Relaxed structures: Ti3InN

In Ti3InN, a fraction x of the Ti atoms was replaced by Co. Every composition used one cell of 10 atoms with 6 of these sites, and the atoms and the lattice relaxed.

TiCo2InN (P4/mmm), spin-polarized, relaxed in PBEsol:
{"group": "P4/mmm", "cell": {"a": 3.893, "c": 3.988}, "sites": [["Co", "2e", 0, 0.5, 0.5], ["In", "1a", 0, 0, 0], ["N", "1d", 0.5, 0.5, 0.5], ["Ti", "1c", 0.5, 0.5, 0]]}
